Tetragonal PdCu2O4 from first principles

PdCu2O4 was built from NiCu2O4 (I41/a) by replacing Ni by Pd.

PBEsol: plane-wave DFT (our DFT code), gave the structure
PET-MAD-S 1.6: machine-learned potential, relaxed for itself
r2SCAN: meta-GGA DFT (our DFT code), relaxed for itself

Computing times, on virtual CPUs of a shared Intel Xeon (Granite Rapids) server
Method | k-points | One run
PBEsol (our DFT code) | 8×8×8 | 3.8 min on 1 CPU
r2SCAN (our DFT code) | 8×8×8 | 2.3 min on 2 CPUs
PET-MAD-S 1.6 | n/a | under 1 s on 1 CPU
One run is the wall time to compute the 14-atom cell from scratch, at fixed geometry with those k-points, plus any analysis of its bands, orbitals and charges, which differs between methods.

The crystal is tetragonal (I41/a). Its primitive cell in extended XYZ format, in Å:
14
Lattice="-2.6663 2.6663 5.0473 2.6663 -2.6663 5.0473 2.6663 2.6663 -5.0473" pbc="T T T"
O 1.554 -1.031 5.313
O 1.554 1.635 -2.789
O -1.031 1.113 7.836
O 1.635 1.113 -0.265
O 3.697 1.554 2.789
O 1.031 1.554 4.782
O 1.113 3.697 0.265
O 1.113 1.031 2.258
Pd 0 2.666 2.524
Pd 0 0 0
Cu 0 1.333 6.309
Cu 1.333 0 3.785
Cu 1.333 2.666 -1.262
Cu 2.666 1.333 1.262

Cu has 4 O at 1.86 to 1.87 Å; Pd has 4 O at 2.00 Å.

At 0 K, PET-MAD-S 1.6 finds no imaginary vibration at the zone centre.

Formation energy (eV/atom): PBEsol gives −0.488, r2SCAN gives −0.560
Volume per atom (Å³): PBEsol gives 10.25, PET-MAD-S 1.6 gives 10.30, r2SCAN gives 10.36
Bulk modulus (GPa): PET-MAD-S 1.6 gives 140

It has no band gap in PBEsol. Local-orbital LDA in the program SIESTA disagrees on the formation energy, giving −0.791 eV/atom.